Relaxed structures: Ag2PbSnS4

A uniaxial stress strained Ag2PbSnS4 along [100]. Positive strain is tensile. Indices refer to the conventional cell of the ordered crystal (C2/m). The atoms and the rest of the lattice relaxed, so that the only stress is the imposed one.

Ag2PbSnS4 (C2/m), -1.6% uniaxial strain along [100], relaxed in PBEsol (VASP):
{"group": "C2/m", "cell": {"a": 12.277, "b": 3.893, "c": 6.845, "beta": 100.91}, "sites": [["Ag", "4i", 0.2449, 0.5, 0.747], ["Pb", "2c", 0, 0, 0.5], ["S", "4i", 0.1301, 0, 0.8912], ["S", "4i", 0.1359, 0.5, 0.3592], ["Sn", "2b", 0, 0.5, 0]]}

Ag2PbSnS4 (C2/m), -0.8% uniaxial strain along [100], relaxed in PBEsol (VASP):
{"group": "C2/m", "cell": {"a": 12.377, "b": 3.882, "c": 6.827, "beta": 100.95}, "sites": [["Ag", "4i", 0.245, 0.5, 0.747], ["Pb", "2c", 0, 0, 0.5], ["S", "4i", 0.1298, 0, 0.8914], ["S", "4i", 0.1357, 0.5, 0.3596], ["Sn", "2b", 0, 0.5, 0]]}

Ag2PbSnS4 (C2/m), +0.8% uniaxial strain along [100], relaxed in PBEsol (VASP):
{"group": "C2/m", "cell": {"a": 12.577, "b": 3.859, "c": 6.795, "beta": 101.09}, "sites": [["Ag", "4i", 0.2451, 0.5, 0.7469], ["Pb", "2c", 0, 0, 0.5], ["S", "4i", 0.1292, 0, 0.8919], ["S", "4i", 0.1352, 0.5, 0.3606], ["Sn", "2b", 0, 0.5, 0]]}

Ag2PbSnS4 (C2/m), +1.6% uniaxial strain along [100], relaxed in PBEsol (VASP):
{"group": "C2/m", "cell": {"a": 12.676, "b": 3.847, "c": 6.78, "beta": 101.18}, "sites": [["Ag", "4i", 0.2452, 0.5, 0.7469], ["Pb", "2c", 0, 0, 0.5], ["S", "4i", 0.1289, 0, 0.8922], ["S", "4i", 0.1349, 0.5, 0.3611], ["Sn", "2b", 0, 0.5, 0]]}

Ag2PbSnS4 (C2/m), +1.6% uniaxial strain along [100], other dimensions held, relaxed in PBEsol (VASP):
{"group": "C2/m", "cell": {"a": 12.676, "b": 3.87, "c": 6.814, "beta": 101.18}, "sites": [["Ag", "4i", 0.2456, 0.5, 0.7471], ["Pb", "2c", 0, 0, 0.5], ["S", "4i", 0.1288, 0, 0.8922], ["S", "4i", 0.1348, 0.5, 0.3607], ["Sn", "2b", 0, 0.5, 0]]}
